Relaxed structures: CsW3O9

A uniaxial stress strained CsW3O9 along [0001]. Positive strain is tensile. Indices refer to the conventional cell of the ordered crystal (P6/mmm). The atoms and the rest of the lattice relaxed, so that the only stress is the imposed one.

CsW3O9 (P6/mmm), -1% uniaxial strain along [0001], relaxed in PBEsol (VASP):
{"group": "P6/mmm", "cell": {"a": 7.429, "c": 3.788}, "sites": [["Cs", "1a", 0, 0, 0], ["O", "3f", 0, 0.5, 0], ["O", "6m", 0.2119, 0.4239, 0.5], ["W", "3g", 0, 0.5, 0.5]]}

CsW3O9 (P6/mmm), -0.5% uniaxial strain along [0001], relaxed in PBEsol (VASP):
{"group": "P6/mmm", "cell": {"a": 7.426, "c": 3.807}, "sites": [["Cs", "1a", 0, 0, 0], ["O", "3f", 0, 0.5, 0], ["O", "6m", 0.2119, 0.4239, 0.5], ["W", "3g", 0, 0.5, 0.5]]}

CsW3O9 (P6/mmm), +0.5% uniaxial strain along [0001], relaxed in PBEsol (VASP):
{"group": "P6/mmm", "cell": {"a": 7.421, "c": 3.846}, "sites": [["Cs", "1a", 0, 0, 0], ["O", "3f", 0, 0.5, 0], ["O", "6m", 0.212, 0.4239, 0.5], ["W", "3g", 0, 0.5, 0.5]]}

CsW3O9 (P6/mmm), +1% uniaxial strain along [0001], relaxed in PBEsol (VASP):
{"group": "P6/mmm", "cell": {"a": 7.418, "c": 3.865}, "sites": [["Cs", "1a", 0, 0, 0], ["O", "3f", 0, 0.5, 0], ["O", "6m", 0.212, 0.4239, 0.5], ["W", "3g", 0, 0.5, 0.5]]}

CsW3O9 (P6/mmm), +1% uniaxial strain along [0001], other dimensions held, relaxed in PBEsol (VASP):
{"group": "P6/mmm", "cell": {"a": 7.423, "c": 3.865}, "sites": [["Cs", "1a", 0, 0, 0], ["O", "3f", 0, 0.5, 0], ["O", "6m", 0.2121, 0.4242, 0.5], ["W", "3g", 0, 0.5, 0.5]]}
